Relaxed structures: In2GaTe3

In In2GaTe3, every Te atom was replaced by S or Se. Each began in the structure of In2GaTe3, and the atoms and the lattice relaxed within its symmetry.

In2GaTe3 (P-3m1), relaxed in PBEsol (GPAW):
{"group": "P-3m1", "cell": {"a": 4.26, "c": 10.463}, "sites": [["Ga", "1a", 0, 0, 0], ["In", "2d", "1/3", "2/3", 0.6742], ["Te", "1b", 0, 0, 0.5], ["Te", "2d", "1/3", "2/3", 0.1568]]}

In2GaTe3 (P-3m1), relaxed in revPBE (VASP):
{"group": "P-3m1", "cell": {"a": 4.405, "c": 10.802}, "sites": [["Ga", "1a", 0, 0, 0], ["In", "2d", "1/3", "2/3", 0.6741], ["Te", "1b", 0, 0, 0.5], ["Te", "2d", "1/3", "2/3", 0.1618]]}

In2GaSe3 (P-3m1), relaxed in revPBE (VASP):
{"group": "P-3m1", "cell": {"a": 4.149, "c": 10.322}, "sites": [["Ga", "1a", 0, 0, 0], ["In", "2d", "1/3", "2/3", 0.6714], ["Se", "1b", 0, 0, 0.5], ["Se", "2d", "1/3", "2/3", 0.1774]]}

In2GaSe3 (P-3m1), held on the lattice of In2GaTe3, relaxed in PBEsol (GPAW):
{"group": "P-3m1", "cell": {"a": 4.259, "c": 10.464}, "sites": [["Ga", "1a", 0, 0, 0], ["In", "2d", "1/3", "2/3", 0.6669], ["Se", "1b", 0, 0, 0.5], ["Se", "2d", "1/3", "2/3", 0.1914]]}
